Relaxed structures: SrMgZnGe2

One point defect at a time was put into SrMgZnGe2: Mg vacancy; Ge-on-Zn antisite. The perfect cell has 25 atoms. Its lattice was held, and the atoms relaxed.

SrMgZnGe2 (I-4m2), relaxed in PBEsol:
{"group": "I-4m2", "cell": {"a": 4.377, "c": 11.109}, "sites": [["Ge", "4e", 0, 0, 0.3853], ["Mg", "2c", 0, 0.5, 0.25], ["Sr", "2a", 0, 0, 0], ["Zn", "2d", 0, 0.5, 0.75]]}

A neutral Mg vacancy in SrMgZnGe2 (I-4m2), 25-atom cell, relaxed in r2SCAN:
{"group": "I-4", "cell": {"a": 9.878, "c": 11.109}, "sites": [["Ge", "4e", 0, 0, 0.115], ["Ge", "8g", 0.0949, 0.6903, 0.6215], ["Ge", "8g", 0.1015, 0.7022, 0.39], ["Mg", "8g", 0.1, 0.2024, 0.2517], ["Sr", "2b", 0, 0, 0.5], ["Sr", "8g", 0.0974, 0.6957, 0.9917], ["Zn", "2c", 0, 0.5, 0.25], ["Zn", "8g", 0.0996, 0.2022, 0.7518]]}

A neutral Mg vacancy in SrMgZnGe2 (I-4m2), 25-atom cell, relaxed in PBEsol:
{"group": "I-4", "cell": {"a": 9.787, "c": 11.109}, "sites": [["Ge", "4e", 0, 0, 0.1152], ["Ge", "8g", 0.0891, 0.6787, 0.6256], ["Ge", "8g", 0.0987, 0.7023, 0.3927], ["Mg", "8g", 0.1038, 0.2027, 0.2522], ["Sr", "2b", 0, 0, 0.5], ["Sr", "8g", 0.0991, 0.6997, 0.9951], ["Zn", "2c", 0, 0.5, 0.25], ["Zn", "8g", 0.1002, 0.1998, 0.7508]]}

A neutral Ge-on-Zn antisite in SrMgZnGe2 (I-4m2), 25-atom cell, relaxed in r2SCAN:
{"group": "I-4", "cell": {"a": 9.878, "c": 11.109}, "sites": [["Ge", "2d", 0, 0.5, 0.75], ["Ge", "4e", 0, 0, 0.3859], ["Ge", "8g", 0.0998, 0.7023, 0.1182], ["Ge", "8g", 0.1024, 0.7051, 0.8884], ["Mg", "2c", 0, 0.5, 0.25], ["Mg", "8g", 0.0989, 0.201, 0.7485], ["Sr", "2a", 0, 0, 0], ["Sr", "8g", 0.0996, 0.6995, 0.4995], ["Zn", "8g", 0.0982, 0.202, 0.2532]]}

A neutral Ge-on-Zn antisite in SrMgZnGe2 (I-4m2), 25-atom cell, relaxed in PBEsol:
{"group": "I-4", "cell": {"a": 9.787, "c": 11.109}, "sites": [["Ge", "2d", 0, 0.5, 0.75], ["Ge", "4e", 0, 0, 0.3866], ["Ge", "8g", 0.0993, 0.7023, 0.117], ["Ge", "8g", 0.1021, 0.705, 0.8891], ["Mg", "2c", 0, 0.5, 0.25], ["Mg", "8g", 0.0991, 0.201, 0.7485], ["Sr", "2a", 0, 0, 0], ["Sr", "8g", 0.0995, 0.6994, 0.4996], ["Zn", "8g", 0.0989, 0.2019, 0.2533]]}
